Relaxed structures: Ga3Al4P2As5

The amount of Sn in Ga3Al4P2As5 was varied, by putting it in place of one Al atom (site 1 of 4) in cells of 28 and 14 atoms. In each cell the atoms and the lattice relaxed.

Sn substituting for Al (site 1 of 4) in Ga3Al4P2As5 (Cm), 12.5% Sn, relaxed in PBEsol (VASP):
28
Lattice="0.0059 -8.0276 0.0115 8.6693 -2.0133 -0.0042 -3.66 4.0034 9.0452" pbc="T T T"
Sn 0.084 -8.025 0.047
Al 8.603 -6.034 0.039
P 4.558 -8.03 0.994
P 4.621 -4.02 1.003
Al 3.315 -5.997 1.275
Al 3.316 -2.041 1.275
As 7.716 -6.041 2.323
As 7.661 -2.005 2.432
Ga 6.281 -8.011 2.641
Ga 6.321 -4.048 2.651
As 2.319 -6.015 3.518
As 2.307 -2.028 3.514
Ga 0.933 -4.027 3.902
Ga 0.979 -0.003 3.887
P 5.417 -4.025 4.842
P 5.412 -0.007 4.84
Ga 4.147 -6.027 5.149
Ga 4.142 -2.018 5.142
As 0.003 -0.01 6.12
As -0.047 -4.019 6.153
Al -1.417 -1.989 6.341
Al -1.415 1.972 6.345
As 3.085 -6.028 7.374
As 3.167 -2.024 7.413
Al 1.769 -4.002 7.821
Al 1.783 -0.036 7.817
As -2.169 -1.83 8.678
As -2.175 1.808 8.681

Sn substituting for Al (site 1 of 4) in Ga3Al4P2As5 (Cm), 25% Sn, relaxed in PBEsol (VASP):
14
Lattice="0 -3.9917 0 -8.7762 1.9958 0.0308 3.7274 0 -9.1967" pbc="T T T"
Sn 3.7 0 -9.144
P -0.366 -1.996 -8.154
Al -1.655 0 -7.877
As -6.071 -1.996 -6.628
Ga 1.293 -1.996 -6.441
As -2.708 0 -5.648
Ga -4.066 -1.996 -5.199
P 0.389 -1.996 -4.253
Ga -0.905 0 -3.974
As -5.08 -1.996 -2.966
Al -6.491 0 -2.791
As -1.99 0 -1.744
Al -3.331 -1.996 -1.225
As -7.13 0 -0.415
